Relaxed structures: Ti2MoCu

One point defect at a time was put into Ti2MoCu: Ti vacancy; Mo-on-Ti antisite; Cu vacancy. The perfect cell has 32 atoms. Its lattice was held, and the atoms relaxed.

Ti2MoCu (Fm-3m), relaxed in r2SCAN+D3(BJ):
{"group": "Fm-3m", "cell": {"a": 6.155}, "sites": [["Cu", "4b", 0, 0, 0.5], ["Mo", "4a", 0, 0, 0], ["Ti", "8c", 0.25, 0.25, 0.25]]}

A neutral Ti vacancy in Ti2MoCu (Fm-3m), 32-atom cell, relaxed in r2SCAN:
{"group": "F-43m", "cell": {"a": 12.394}, "sites": [["Cu", "16e", 0.1243, 0.1243, 0.3757], ["Cu", "16e", 0.1254, 0.1254, 0.8746], ["Mo", "16e", 0.1199, 0.1199, 0.1199], ["Mo", "16e", 0.1245, 0.1245, 0.6245], ["Ti", "4b", 0, 0, 0.5], ["Ti", "4c", 0.25, 0.25, 0.25], ["Ti", "4d", 0.25, 0.25, 0.75], ["Ti", "24f", 0, 0, 0.2503], ["Ti", "24g", 0.0045, 0.25, 0.25]]}

A neutral Ti vacancy in Ti2MoCu (Fm-3m), 32-atom cell, relaxed in PBEsol:
{"group": "F-43m", "cell": {"a": 12.301}, "sites": [["Cu", "16e", 0.1242, 0.1242, 0.3758], ["Cu", "16e", 0.1248, 0.1248, 0.8752], ["Mo", "16e", 0.1206, 0.1206, 0.1206], ["Mo", "16e", 0.1246, 0.1246, 0.6246], ["Ti", "4b", 0, 0, 0.5], ["Ti", "4c", 0.25, 0.25, 0.25], ["Ti", "4d", 0.25, 0.25, 0.75], ["Ti", "24f", 0, 0, 0.2501], ["Ti", "24g", 0.0041, 0.25, 0.25]]}

A neutral Ti vacancy in Ti2MoCu (Fm-3m), 32-atom cell, relaxed in r2SCAN+D3(BJ):
{"group": "F-43m", "cell": {"a": 12.311}, "sites": [["Cu", "16e", 0.1244, 0.1244, 0.3756], ["Cu", "16e", 0.1251, 0.1251, 0.8749], ["Mo", "16e", 0.1194, 0.1194, 0.1194], ["Mo", "16e", 0.1246, 0.1246, 0.6246], ["Ti", "4b", 0, 0, 0.5], ["Ti", "4c", 0.25, 0.25, 0.25], ["Ti", "4d", 0.25, 0.25, 0.75], ["Ti", "24f", 0, 0, 0.2503], ["Ti", "24g", 0.0042, 0.25, 0.25]]}

A neutral Mo-on-Ti antisite in Ti2MoCu (Fm-3m), 32-atom cell, relaxed in r2SCAN:
{"group": "F-43m", "cell": {"a": 12.394}, "sites": [["Cu", "16e", 0.1258, 0.1258, 0.3742], ["Cu", "16e", 0.1262, 0.1262, 0.8738], ["Mo", "4a", 0, 0, 0], ["Mo", "16e", 0.1233, 0.3767, 0.3767], ["Mo", "16e", 0.1246, 0.1246, 0.6246], ["Ti", "4b", 0, 0, 0.5], ["Ti", "4c", 0.25, 0.25, 0.25], ["Ti", "4d", 0.25, 0.25, 0.75], ["Ti", "24f", 0, 0, 0.2495], ["Ti", "24g", 0.0008, 0.25, 0.75]]}

A neutral Mo-on-Ti antisite in Ti2MoCu (Fm-3m), 32-atom cell, relaxed in PBEsol:
{"group": "F-43m", "cell": {"a": 12.301}, "sites": [["Cu", "16e", 0.1257, 0.1257, 0.3743], ["Cu", "16e", 0.1261, 0.1261, 0.8739], ["Mo", "4a", 0, 0, 0], ["Mo", "16e", 0.1236, 0.1236, 0.1236], ["Mo", "16e", 0.1247, 0.1247, 0.6247], ["Ti", "4b", 0, 0, 0.5], ["Ti", "4c", 0.25, 0.25, 0.25], ["Ti", "4d", 0.25, 0.25, 0.75], ["Ti", "24f", 0, 0, 0.2495], ["Ti", "24g", 0.0007, 0.25, 0.75]]}

A neutral Mo-on-Ti antisite in Ti2MoCu (Fm-3m), 32-atom cell, relaxed in r2SCAN+D3(BJ):
{"group": "F-43m", "cell": {"a": 12.311}, "sites": [["Cu", "16e", 0.1257, 0.1257, 0.3743], ["Cu", "16e", 0.1262, 0.1262, 0.8738], ["Mo", "4a", 0, 0, 0], ["Mo", "16e", 0.1235, 0.1235, 0.1235], ["Mo", "16e", 0.1246, 0.1246, 0.6246], ["Ti", "4b", 0, 0, 0.5], ["Ti", "4c", 0.25, 0.25, 0.25], ["Ti", "4d", 0.25, 0.25, 0.75], ["Ti", "24f", 0, 0, 0.2495], ["Ti", "24g", 0.0008, 0.25, 0.75]]}

A neutral Cu vacancy in Ti2MoCu (Fm-3m), 32-atom cell, relaxed in r2SCAN:
{"group": "Fm-3m", "cell": {"a": 12.394}, "sites": [["Cu", "4a", 0, 0, 0], ["Cu", "24d", 0, 0.25, 0.25], ["Mo", "8c", 0.25, 0.25, 0.25], ["Mo", "24e", 0, 0, 0.2473], ["Ti", "32f", 0.1224, 0.1224, 0.3776], ["Ti", "32f", 0.1258, 0.1258, 0.1258]]}

A neutral Cu vacancy in Ti2MoCu (Fm-3m), 32-atom cell, relaxed in PBEsol:
{"group": "Fm-3m", "cell": {"a": 12.301}, "sites": [["Cu", "4a", 0, 0, 0], ["Cu", "24d", 0, 0.25, 0.25], ["Mo", "8c", 0.25, 0.25, 0.25], ["Mo", "24e", 0, 0, 0.2474], ["Ti", "32f", 0.1223, 0.1223, 0.3777], ["Ti", "32f", 0.1258, 0.1258, 0.1258]]}

A neutral Cu vacancy in Ti2MoCu (Fm-3m), 32-atom cell, relaxed in r2SCAN+D3(BJ):
{"group": "Fm-3m", "cell": {"a": 12.311}, "sites": [["Cu", "4a", 0, 0, 0], ["Cu", "24d", 0, 0.25, 0.25], ["Mo", "8c", 0.25, 0.25, 0.25], ["Mo", "24e", 0, 0, 0.2472], ["Ti", "32f", 0.1222, 0.1222, 0.3778], ["Ti", "32f", 0.1259, 0.1259, 0.1259]]}
